Relaxed structures: TaPd14Cu

In TaPd14Cu, one Pd atom in 28 (site 3 of 5) was replaced by Fe or Ni. All runs used one cell of 32 atoms, in which the atoms and the lattice relaxed.

Fe substituting for Pd (site 3 of 5) in TaPd14Cu (P4/mmm), 1 in 28, spin-polarized, relaxed in r2SCAN:
{"group": "Fmmm", "cell": {"a": 11.075, "b": 11.098, "c": 15.398}, "sites": [["Cu", "8c", 0, 0.25, 0.25], ["Fe", "4b", 0, 0, 0.5], ["Pd", "4a", 0, 0, 0], ["Pd", "8e", 0.25, 0.25, 0], ["Pd", "8f", 0.25, 0.25, 0.25], ["Pd", "8g", 0.2451, 0, 0.5], ["Pd", "8h", 0, 0.2463, 0.5], ["Pd", "8i", 0, 0, 0.2498], ["Pd", "32p", 0.1243, 0.1241, 0.3724], ["Pd", "32p", 0.1259, 0.1242, 0.128], ["Ta", "8d", 0.25, 0, 0.25]]}

Fe substituting for Pd (site 3 of 5) in TaPd14Cu (P4/mmm), 1 in 28, spin-polarized, relaxed in PBEsol:
{"group": "Fmmm", "cell": {"a": 10.976, "b": 10.992, "c": 15.325}, "sites": [["Cu", "8c", 0, 0.25, 0.25], ["Fe", "4b", 0, 0, 0.5], ["Pd", "4a", 0, 0, 0], ["Pd", "8e", 0.25, 0.25, 0], ["Pd", "8f", 0.25, 0.25, 0.25], ["Pd", "8g", 0.2455, 0, 0.5], ["Pd", "8h", 0, 0.2467, 0.5], ["Pd", "8i", 0, 0, 0.2497], ["Pd", "32p", 0.124, 0.1242, 0.373], ["Pd", "32p", 0.1256, 0.1246, 0.1274], ["Ta", "8d", 0.25, 0, 0.25]]}

Ni substituting for Pd (site 3 of 5) in TaPd14Cu (P4/mmm), 1 in 28, spin-polarized, relaxed in r2SCAN:
{"group": "Fmmm", "cell": {"a": 11.07, "b": 11.088, "c": 15.388}, "sites": [["Cu", "8c", 0, 0.25, 0.25], ["Ni", "4b", 0, 0, 0.5], ["Pd", "4a", 0, 0, 0], ["Pd", "8e", 0.25, 0.25, 0], ["Pd", "8f", 0.25, 0.25, 0.25], ["Pd", "8g", 0.2465, 0, 0.5], ["Pd", "8h", 0, 0.2456, 0.5], ["Pd", "8i", 0, 0, 0.2496], ["Pd", "32p", 0.1244, 0.1237, 0.3723], ["Pd", "32p", 0.1259, 0.1245, 0.128], ["Ta", "8d", 0.25, 0, 0.25]]}

Ni substituting for Pd (site 3 of 5) in TaPd14Cu (P4/mmm), 1 in 28, spin-polarized, relaxed in PBEsol:
{"group": "Fmmm", "cell": {"a": 10.956, "b": 10.969, "c": 15.335}, "sites": [["Cu", "8c", 0, 0.25, 0.25], ["Ni", "4b", 0, 0, 0.5], ["Pd", "4a", 0, 0, 0], ["Pd", "8e", 0.25, 0.25, 0], ["Pd", "8f", 0.25, 0.25, 0.25], ["Pd", "8g", 0.246, 0, 0.5], ["Pd", "8h", 0, 0.2468, 0.5], ["Pd", "8i", 0, 0, 0.2496], ["Pd", "32p", 0.124, 0.1237, 0.373], ["Pd", "32p", 0.1257, 0.1248, 0.1275], ["Ta", "8d", 0.25, 0, 0.25]]}
